Crystal record: BaLa2O4 (Fd-3m)

This crystal was built from BaY2O4 (Fd-3m) by replacing Y by La.

We optimised the atoms and lattice with plane-wave r2SCAN, keeping the symmetry. For comparison we relaxed it with the hybrid HSE06.

Computing times, on virtual CPUs of a shared AMD EPYC server
Method | k-points | One run
r2SCAN | 5×5×5 | 48 s on 1 CPU
r2SCAN+D3(BJ)-ATM | 5×5×5 | 24 s on 1 CPU
r2SCAN50 | 3×3×3 | 81 s on 2 CPUs
HSE06 | 3×3×3 | 39 s on 2 CPUs
One run is the wall time to compute the 14-atom cell from scratch, at fixed geometry with those k-points, plus any analysis of its bands, orbitals and charges, which differs between methods. Semilocal runs correct the energies, forces and stresses of r2SCAN50 and HSE06 for a coarse k-mesh, and a single run's time leaves them out.

For the thermal conductivity, force constants were fitted to randomly displaced supercells, with k-meshes of their own, for the phonons' Boltzmann equation with three-phonon, four-phonon and isotope scattering. The crystal is perfect, ordered and at its 0 K volume, and conduction and scattering by electrons are left out. With r2SCAN or PBEsol, half of about 90 measured crystals came within a fifth and nine in ten within a factor of 2, not counting the softest and most anharmonic, for which no value is given. Heat that tunnels between modes is added, by Wigner's formula. A learned potential lacks long-range dipole forces, and is typically 10 to 25% from DFT. The HSE06 k-mesh is coarse, which can put its gap about 0.05 eV off.

Property | r2SCAN | HSE06
Band gap (eV) | 3.95 | 4.86
Formation energy (eV/atom) | −3.412 | −3.258
Volume per atom (Å³) | 20.63 | 20.46
Mean lattice thermal conductivity at 300 K (W/(m K)) | 7.19 | n/a

In r2SCAN the gap is direct; the valence edge is mainly O p; the conduction edge is mainly Ba s and La s. r2SCAN50 typically makes a semiconductor's gap 2.2 eV too wide. The hybrid r2SCAN50 in a DFT program disagrees on the band gap, giving 7.76 eV. The machine-learned potential PET-OMat-S disagrees on the mean lattice thermal conductivity at 300 K, giving 4.71 W/(m K).

A sample of this composition has been made, with a cell that fits Pnma (Wong-Ng et al., 1991).

At 0 K, r2SCAN finds no imaginary vibration at the zone centre.

The crystal is cubic (Fd-3m). Its primitive cell in extended XYZ format, in Å:
14
Lattice="0 5.2463 5.2463 5.2463 0 5.2463 5.2463 5.2463 0" pbc="T T T"
O 9.368 9.368 9.368
O 3.747 3.747 3.747
O 3.747 6.745 6.745
O 9.368 6.371 6.371
O 6.371 6.371 9.368
O 6.745 6.745 3.747
O 6.745 3.747 6.745
O 6.371 9.368 6.371
La 1.312 1.312 1.312
La 1.312 3.935 3.935
La 3.935 3.935 1.312
La 3.935 1.312 3.935
Ba 7.87 7.87 7.87
Ba 5.246 5.246 5.246